Computed properties of Fe2NiPb (P4/mmm)

Fe2NiPb was built from Mn2NiGe (P4/mmm) by replacing Mn by Fe, then replacing Ge by Pb.

Method
VASP relaxed the cell in r2SCAN, with PBE PAW potentials (Fe, Ni, Pb_d), a 500 eV cutoff, Gaussian smearing of 0.1 eV. A copy was also relaxed with PBEsol (VASP) and the machine-learned potential PET-OMat-S.

Computing times, on virtual CPUs of a shared Intel Xeon server
Method | k-points | One run
r2SCAN (VASP) | 10×10×10 | not given
r2SCAN (GPAW) | 10×10×10 | 5.2 min on 8 CPUs
PBEsol (VASP) | 10×10×10 | not given
r2SCAN+SOC (VASP) | 10×10×10 | not given
LAK (VASP) | 10×10×10 | not given
MS1 (VASP) | 10×10×10 | not given
PET-OMat-S | n/a | under 1 s on 1 CPU
PBEsol+DMFT (w2dynamics) | 16×16×14 | not given
One run is the wall time to compute the 4-atom cell from scratch, at fixed geometry with those k-points, plus any analysis of its bands, orbitals and charges, which differs between methods. DMFT's k-points and times are for primitive cells, which can have fewer atoms, and one run covers its bands and all the iterations of its loop.

r2SCAN tends to overstate a metal's moments. The density of states is a broadened average over interpolated bands, and can be 20% or more from the value at the Fermi level itself. Bulk Fe2NiPb was computed with parallel spins. At its relaxed geometry under PBEsol, the lower of two antiparallel starts ends about 35 meV per magnetic atom higher, and no other order was tried.

Structure
data_Fe2NiPb
_symmetry_space_group_name_H-M 'P4/mmm'
_symmetry_Int_Tables_number 123
_cell_length_a 3.742
_cell_length_b 3.742
_cell_length_c 4.14
_cell_angle_alpha 90
_cell_angle_beta 90
_cell_angle_gamma 90
loop_
_atom_site_label
_atom_site_fract_x
_atom_site_fract_y
_atom_site_fract_z
Fe1 0 0.5 0.5
Ni1 0 0 0
Pb1 0.5 0.5 0

Properties
Property | r2SCAN | PBEsol | PET-OMat-S
Formation energy (eV/atom) | 0.297 | 0.313 | 0.327
Spin moment per atom (μB) | 1.44 | 1.22 | n/a
Volume per atom (Å³) | 14.49 | 13.75 | 14.49
Bulk modulus (GPa) | 131 | 149 | 108
Density of states at E_F (states/eV per atom) | 0.71 | 0.74 | n/a

It has no band gap in r2SCAN, and the states at the Fermi level are mainly Fe d and Ni d. LAK in the program VASP disagrees on the volume per atom, giving 15.63 Å³. Dynamical mean-field theory (PBEsol+DMFT in w2dynamics; U = 6.6 eV and J = 0.82 eV on Fe d; U = 8.5 eV and J = 0.93 eV on Ni d) describes the paramagnet at 600 K. Such results depend on U and J. The paramagnet is a bad metal, in which d electrons of Fe scatter too strongly to form quasiparticles, so it has no mass enhancement. It has unscreened d moments of up to 2.3 μB.

Stability
At 0 K, PBEsol finds no imaginary vibration at the zone centre. In r2SCAN it is unstable against its elements.